Relaxed structures: Fe4CoNi

In Fe4CoNi, every Ni atom was replaced by Mn or Pd. Each began in the structure of Fe4CoNi, and the atoms and the lattice relaxed within its symmetry.

Fe4CoNi (Pm), spin-polarized, relaxed in PBEsol (VASP):
{"group": "Pm", "cell": {"a": 2.419, "b": 3.963, "c": 6.847, "beta": 90.23}, "sites": [["Co", "1a", 0.3218, 0, 0.6674], ["Fe", "1a", 0.0035, 0, 0.9986], ["Fe", "1b", 0.0133, 0.5, 0.5017], ["Fe", "1b", 0.3202, 0.5, 0.1661], ["Fe", "1b", 0.6643, 0.5, 0.8331], ["Ni", "1a", 0.6769, 0, 0.333]]}

Fe4CoPd (Pm), held on the lattice of Fe4CoNi, spin-polarized, relaxed in PBEsol (VASP):
{"group": "Pm", "cell": {"a": 2.419, "b": 3.963, "c": 6.847, "beta": 90.23}, "sites": [["Co", "1a", 0.3248, 0, 0.6769], ["Fe", "1a", 0.0005, 0, 0.9903], ["Fe", "1b", 0.0525, 0.5, 0.5115], ["Fe", "1b", 0.284, 0.5, 0.1548], ["Fe", "1b", 0.6673, 0.5, 0.833], ["Pd", "1a", 0.6709, 0, 0.3336]]}
